Relaxed structures: MgSc5Mn3Ni3

In MgSc5Mn3Ni3, every Sc atom was replaced by Li or Y. Each began in the structure of MgSc5Mn3Ni3, and the atoms and the lattice relaxed within its symmetry.

MgSc5Mn3Ni3 (Imm2), spin-polarized, relaxed in PBEsol:
{"group": "Imm2", "cell": {"a": 4.511, "b": 13.516, "c": 6.145}, "sites": [["Mg", "2a", 0, 0, 0.4969], ["Mn", "2b", 0, 0.5, 0.7325], ["Mn", "4d", 0, 0.1685, 0.7574], ["Ni", "2b", 0, 0.5, 0.2637], ["Ni", "4d", 0, 0.1668, 0.2449], ["Sc", "2a", 0, 0, 0.9893], ["Sc", "4d", 0, 0.3285, 0.5011], ["Sc", "4d", 0, 0.3395, 0.0054]]}

MgSc5Mn3Ni3 (Imm2), spin-polarized, relaxed in HSE06 (doubtful):
{"group": "Imm2", "cell": {"a": 4.651, "b": 13.991, "c": 6.615}, "sites": [["Mg", "2a", 0, 0, 0.4998], ["Mn", "2b", 0, 0.5, 0.2494], ["Mn", "4d", 0, 0.1651, 0.2504], ["Ni", "2b", 0, 0.5, 0.7356], ["Ni", "4d", 0, 0.171, 0.757], ["Sc", "2a", 0, 0, 0.9983], ["Sc", "4d", 0, 0.3321, 0.5001], ["Sc", "4d", 0, 0.3349, 0.0009]]}

MgLi5Mn3Ni3 (Imm2), spin-polarized, unstable to distortion according to a learned potential, relaxed in HSE06:
{"group": "Imm2", "cell": {"a": 4.576, "b": 13.763, "c": 5.42}, "sites": [["Li", "2a", 0, 0, 0.0114], ["Li", "4d", 0, 0.3378, 0.5077], ["Li", "4d", 0, 0.3442, 0.9899], ["Mg", "2a", 0, 0, 0.4932], ["Mn", "2b", 0, 0.5, 0.28], ["Mn", "4d", 0, 0.1842, 0.2373], ["Ni", "2b", 0, 0.5, 0.7515], ["Ni", "4d", 0, 0.1728, 0.7471]]}

MgY5Mn3Ni3 (Imm2), held on the lattice of MgSc5Mn3Ni3, spin-polarized, relaxed in PBEsol:
{"group": "Imm2", "cell": {"a": 4.511, "b": 13.515, "c": 6.145}, "sites": [["Mg", "2a", 0, 0, 0.5012], ["Mn", "2b", 0, 0.5, 0.2525], ["Mn", "4d", 0, 0.1645, 0.2501], ["Ni", "2b", 0, 0.5, 0.7536], ["Ni", "4d", 0, 0.1596, 0.7464], ["Y", "2a", 0, 0, 0.008], ["Y", "4d", 0, 0.3292, 0.4996], ["Y", "4d", 0, 0.3393, 0.9963]]}

MgY5Mn3Ni3 (Imm2), held on the lattice of MgSc5Mn3Ni3, spin-polarized, relaxed in HSE06 (doubtful):
{"group": "Imm2", "cell": {"a": 4.654, "b": 13.982, "c": 6.611}, "sites": [["Mg", "2a", 0, 0, 0.504], ["Mn", "2b", 0, 0.5, 0.2381], ["Mn", "4d", 0, 0.1574, 0.2586], ["Ni", "2b", 0, 0.5, 0.7487], ["Ni", "4d", 0, 0.1651, 0.7478], ["Y", "2a", 0, 0, 0.9934], ["Y", "4d", 0, 0.3309, 0.4989], ["Y", "4d", 0, 0.3349, 0.0026]]}
